Relaxed structures: BaLa2SnO6

Films of BaLa2SnO6 with (001) faces were cut to different thicknesses. Each has the bulk's composition, and bare surfaces. Indices refer to the conventional cell of the ordered crystal (P21/c). The in-plane lattice was held at the bulk's, and all atoms relaxed.

BaLa2SnO6 (P21/c), relaxed in PBEsol:
{"group": "P2_1/c", "cell": {"a": 5.812, "b": 6.335, "c": 10.42, "beta": 123.27}, "sites": [["Ba", "2b", 0.5, 0, 0], ["La", "4e", 0.2849, 0.0367, 0.2743], ["O", "4e", 0.0726, 0.117, 0.7092], ["O", "4e", 0.273, 0.7407, 0.6156], ["O", "4e", 0.3354, 0.1521, 0.5282], ["Sn", "2c", 0, 0, 0.5]]}

BaLa2SnO6 (P21/c), relaxed in r2SCAN:
{"group": "P2_1/c", "cell": {"a": 5.849, "b": 6.363, "c": 10.487, "beta": 123.3}, "sites": [["Ba", "2b", 0.5, 0, 0], ["La", "4e", 0.2837, 0.0361, 0.2735], ["O", "4e", 0.0718, 0.116, 0.7076], ["O", "4e", 0.2689, 0.7416, 0.6144], ["O", "4e", 0.3333, 0.1516, 0.5295], ["Sn", "2c", 0, 0, 0.5]]}

The (001) surface of BaLa2SnO6 (P21/c), 4.4 Å film, relaxed in HSE06:
10
Lattice="5.8371 0 0 0 6.3305 0 0 0 16.9309" pbc="T T F"
La 5.723 6.299 6.624
O 1.947 0.773 6.823
O 4.156 4.948 7.273
O 4.682 1.042 8.364
Sn 2.871 0 8.465
Ba 5.789 3.165 8.465
O 1.06 5.289 8.567
O 1.585 1.382 9.658
O 3.795 5.557 10.108
La 0.018 0.032 10.307

The (001) surface of BaLa2SnO6 (P21/c), 4.4 Å film, relaxed in PBEsol:
10
Lattice="5.812 0 0 0 6.3354 0 0 0 16.9309" pbc="T T F"
La 5.7 6.303 6.625
O 1.926 0.798 6.82
O 4.137 4.945 7.274
O 4.681 1.04 8.382
Sn 2.858 0 8.465
Ba 5.764 3.168 8.465
O 1.036 5.295 8.549
O 1.58 1.39 9.656
O 3.791 5.538 10.111
La 0.017 0.033 10.306

The (001) surface of BaLa2SnO6 (P21/c), 4.4 Å film, relaxed in r2SCAN:
10
Lattice="5.849 0 0 0 6.3629 0 0 0 16.9309" pbc="T T F"
La 5.737 6.336 6.612
O 1.935 0.812 6.831
O 4.143 4.993 7.262
O 4.69 1.046 8.378
Sn 2.877 0 8.465
Ba 5.801 3.181 8.465
O 1.064 5.317 8.553
O 1.61 1.37 9.669
O 3.818 5.551 10.1
La 0.016 0.027 10.318

The (001) surface of BaLa2SnO6 (P21/c), 8.7 Å film, relaxed in HSE06:
20
Lattice="5.8371 0 0 0 6.3305 0 0 0 21.2888" pbc="T T F"
La 0.163 6.294 6.612
O 2.16 0.83 6.78
O 4.229 4.973 7.193
O 4.913 0.994 8.313
Sn 3.063 6.286 8.346
O 1.235 5.224 8.495
Ba 5.334 3.392 8.758
O 2.147 1.354 9.743
O 3.79 5.285 10.032
La 0.193 0.187 10.356
La 2.582 3.352 10.933
O 4.822 2.119 11.257
O 0.628 4.519 11.546
Ba 3.278 0.226 12.53
O 1.54 2.059 12.794
Sn 5.549 3.12 12.943
O 3.699 4.159 12.976
O 4.383 1.808 14.096
O 0.615 3.995 14.509
La 2.612 3.129 14.677

The (001) surface of BaLa2SnO6 (P21/c), 8.7 Å film, relaxed in PBEsol:
20
Lattice="5.812 0 0 0 6.3354 0 0 0 21.2888" pbc="T T F"
La 0.176 6.281 6.63
O 2.164 0.825 6.784
O 4.236 4.963 7.22
O 4.932 0.999 8.33
Sn 3.067 6.295 8.365
O 1.234 5.22 8.525
Ba 5.328 3.396 8.8
O 2.15 1.367 9.754
O 3.798 5.298 10.063
La 0.201 0.2 10.366
La 2.562 3.368 10.923
O 4.777 2.131 11.226
O 0.614 4.535 11.535
Ba 3.247 0.228 12.489
O 1.529 2.052 12.764
Sn 5.508 3.128 12.924
O 3.643 4.167 12.958
O 4.339 1.795 14.068
O 0.599 3.993 14.505
La 2.587 3.113 14.659

The (001) surface of BaLa2SnO6 (P21/c), 8.7 Å film, relaxed in r2SCAN:
20
Lattice="5.849 0 0 0 6.3629 0 0 0 21.2888" pbc="T T F"
La 0.176 6.31 6.61
O 2.171 0.833 6.784
O 4.241 4.999 7.201
O 4.939 0.992 8.318
Sn 3.082 6.322 8.357
O 1.263 5.24 8.523
Ba 5.36 3.404 8.771
O 2.162 1.366 9.736
O 3.817 5.329 10.051
La 0.2 0.201 10.378
La 2.581 3.382 10.911
O 4.813 2.147 11.238
O 0.619 4.548 11.553
Ba 3.27 0.223 12.518
O 1.517 2.059 12.766
Sn 5.548 3.141 12.932
O 3.69 4.174 12.971
O 4.389 1.817 14.088
O 0.61 4.014 14.505
La 2.605 3.129 14.679

The (001) surface of BaLa2SnO6 (P21/c), 13.1 Å film, relaxed in HSE06:
30
Lattice="5.8371 0 0 0 6.3305 0 0 0 25.6468" pbc="T T F"
La 0.131 0.001 6.522
O 2.107 0.887 6.736
O 4.189 5.007 7.081
O 4.868 1.008 8.225
Sn 3.026 6.291 8.281
O 1.206 5.249 8.4
Ba 5.382 3.392 8.558
O 2.145 1.314 9.704
O 3.834 5.248 9.931
La 0.099 0.193 10.289
La 2.748 3.281 10.864
O 4.988 2.254 11.104
O 0.877 4.7 11.653
O 1.686 2.192 12.705
Ba 2.823 0 12.823
Sn 5.741 3.165 12.823
O 3.959 4.138 12.942
O 4.769 1.63 13.994
O 0.658 4.076 14.542
La 2.897 3.05 14.783
La 5.547 6.137 15.358
O 1.811 1.083 15.715
O 3.5 5.016 15.943
Ba 0.264 2.939 17.089
O 4.44 1.082 17.247
Sn 2.62 0.039 17.365
O 0.778 5.322 17.422
O 1.457 1.324 18.566
O 3.539 5.443 18.911
La 5.515 6.329 19.125

The (001) surface of BaLa2SnO6 (P21/c), 13.1 Å film, relaxed in PBEsol:
30
Lattice="5.812 0 0 0 6.3354 0 0 0 25.6468" pbc="T T F"
La 0.145 6.316 6.565
O 2.11 0.882 6.767
O 4.196 4.993 7.141
O 4.887 1.013 8.265
Sn 3.031 6.301 8.328
O 1.206 5.245 8.455
Ba 5.381 3.392 8.623
O 2.144 1.328 9.74
O 3.841 5.268 9.998
La 0.111 0.205 10.324
La 2.733 3.3 10.874
O 4.959 2.271 11.092
O 0.883 4.719 11.671
O 1.696 2.19 12.698
Ba 2.811 0 12.823
Sn 5.717 3.168 12.823
O 3.926 4.145 12.949
O 4.738 1.617 13.976
O 0.663 4.065 14.555
La 2.889 3.035 14.773
La 5.51 6.13 15.323
O 1.78 1.068 15.649
O 3.477 5.008 15.907
Ba 0.241 2.944 17.024
O 4.415 1.091 17.192
Sn 2.59 0.035 17.318
O 0.735 5.323 17.382
O 1.426 1.342 18.506
O 3.511 5.453 18.879
La 5.477 0.02 19.082

The (001) surface of BaLa2SnO6 (P21/c), 13.1 Å film, relaxed in r2SCAN:
30
Lattice="5.849 0 0 0 6.3629 0 0 0 25.6468" pbc="T T F"
La 0.142 6.349 6.535
O 2.113 0.894 6.755
O 4.197 5.034 7.114
O 4.891 1.012 8.242
Sn 3.043 6.334 8.31
O 1.232 5.272 8.442
Ba 5.415 3.405 8.587
O 2.156 1.337 9.709
O 3.853 5.307 9.978
La 0.105 0.209 10.323
La 2.748 3.317 10.856
O 4.992 2.29 11.094
O 0.872 4.732 11.674
O 1.686 2.2 12.685
Ba 2.829 0 12.823
Sn 5.753 3.181 12.823
O 3.971 4.163 12.962
O 4.785 1.63 13.972
O 0.665 4.072 14.553
La 2.909 3.046 14.791
La 5.552 6.154 15.323
O 1.804 1.056 15.669
O 3.502 5.026 15.938
Ba 0.242 2.957 17.06
O 4.425 1.091 17.205
Sn 2.615 0.029 17.337
O 0.766 5.351 17.405
O 1.46 1.329 18.533
O 3.544 5.468 18.892
La 5.516 0.013 19.112

The (001) surface of BaLa2SnO6 (P21/c), 17.4 Å film, relaxed in HSE06:
40
Lattice="5.8371 0 0 0 6.3305 0 0 0 30.0047" pbc="T T F"
La 0.184 6.31 6.468
O 2.179 0.839 6.634
O 4.247 4.986 7.063
O 4.93 1.014 8.159
Sn 3.082 6.302 8.211
O 1.257 5.243 8.354
Ba 5.375 3.405 8.595
O 2.17 1.368 9.59
O 3.825 5.312 9.914
La 0.201 0.215 10.215
La 2.662 3.338 10.808
O 4.847 2.14 11.088
O 0.726 4.603 11.485
Ba 3.196 0.172 12.444
O 1.57 2.075 12.579
Sn 5.648 3.126 12.763
O 3.824 4.085 12.863
O 4.75 1.624 13.948
O 0.622 4.087 14.411
La 2.733 3.062 14.723
La 5.783 6.227 15.282
O 2.058 0.922 15.593
O 3.767 4.789 16.056
O 4.693 0.92 17.142
Sn 2.869 6.291 17.241
O 1.109 5.24 17.426
Ba 5.321 3.337 17.561
O 1.953 1.438 18.52
O 3.67 5.305 18.917
La 0.017 0.172 19.197
La 2.478 3.38 19.79
O 4.691 2.146 20.091
O 0.509 4.533 20.415
Ba 3.142 0.24 21.409
O 1.423 2.078 21.651
Sn 5.434 3.137 21.794
O 3.586 4.179 21.846
O 4.27 1.82 22.941
O 0.5 4.004 23.37
La 2.495 3.145 23.537

The (001) surface of BaLa2SnO6 (P21/c), 17.4 Å film, relaxed in PBEsol:
40
Lattice="5.812 0 0 0 6.3354 0 0 0 30.0047" pbc="T T F"
La 0.209 6.293 6.556
O 2.194 0.829 6.705
O 4.262 4.976 7.157
O 4.96 1.02 8.241
Sn 3.097 6.314 8.3
O 1.269 5.238 8.465
Ba 5.375 3.409 8.698
O 2.181 1.388 9.661
O 3.848 5.331 10.014
La 0.22 0.239 10.302
La 2.643 3.364 10.854
O 4.809 2.17 11.11
O 0.732 4.648 11.58
Ba 3.168 0.173 12.474
O 1.561 2.067 12.592
Sn 5.614 3.13 12.808
O 3.778 4.093 12.91
O 4.706 1.605 13.96
O 0.608 4.031 14.499
La 2.727 3.036 14.75
La 5.753 6.204 15.254
O 2.06 0.864 15.506
O 3.773 4.772 16.045
O 4.702 0.925 17.095
Sn 2.866 6.298 17.197
O 1.107 5.235 17.413
Ba 5.312 3.341 17.531
O 1.936 1.48 18.425
O 3.671 5.338 18.895
La 0.025 0.197 19.151
La 2.448 3.407 19.703
O 4.631 2.163 19.991
O 0.487 4.556 20.343
Ba 3.105 0.242 21.306
O 1.399 2.07 21.539
Sn 5.382 3.146 21.705
O 3.52 4.188 21.763
O 4.218 1.808 22.847
O 0.474 3.997 23.3
La 2.459 3.126 23.449

The (001) surface of BaLa2SnO6 (P21/c), 17.4 Å film, relaxed in r2SCAN:
40
Lattice="5.849 0 0 0 6.3629 0 0 0 30.0047" pbc="T T F"
La 0.194 6.324 6.525
O 2.181 0.844 6.7
O 4.247 5.015 7.121
O 4.953 1.013 8.215
Sn 3.097 6.342 8.282
O 1.284 5.259 8.457
Ba 5.395 3.418 8.645
O 2.184 1.386 9.637
O 3.86 5.359 9.988
La 0.201 0.244 10.304
La 2.655 3.378 10.835
O 4.848 2.211 11.095
O 0.737 4.685 11.619
Ba 3.159 0.16 12.496
O 1.547 2.084 12.575
Sn 5.648 3.144 12.806
O 3.82 4.102 12.921
O 4.751 1.608 13.941
O 0.597 4.013 14.519
La 2.745 3.041 14.765
La 5.789 6.222 15.24
O 2.088 0.831 15.485
O 3.783 4.79 16.063
O 4.714 0.921 17.084
Sn 2.886 6.325 17.198
O 1.137 5.266 17.43
Ba 5.375 3.341 17.509
O 1.947 1.503 18.385
O 3.685 5.392 18.91
La 0.03 0.196 19.17
La 2.484 3.425 19.7
O 4.674 2.178 20.017
O 0.501 4.568 20.368
Ba 3.139 0.236 21.36
O 1.401 2.077 21.548
Sn 5.437 3.16 21.722
O 3.581 4.194 21.79
O 4.287 1.834 22.884
O 0.504 4.025 23.305
La 2.49 3.143 23.48
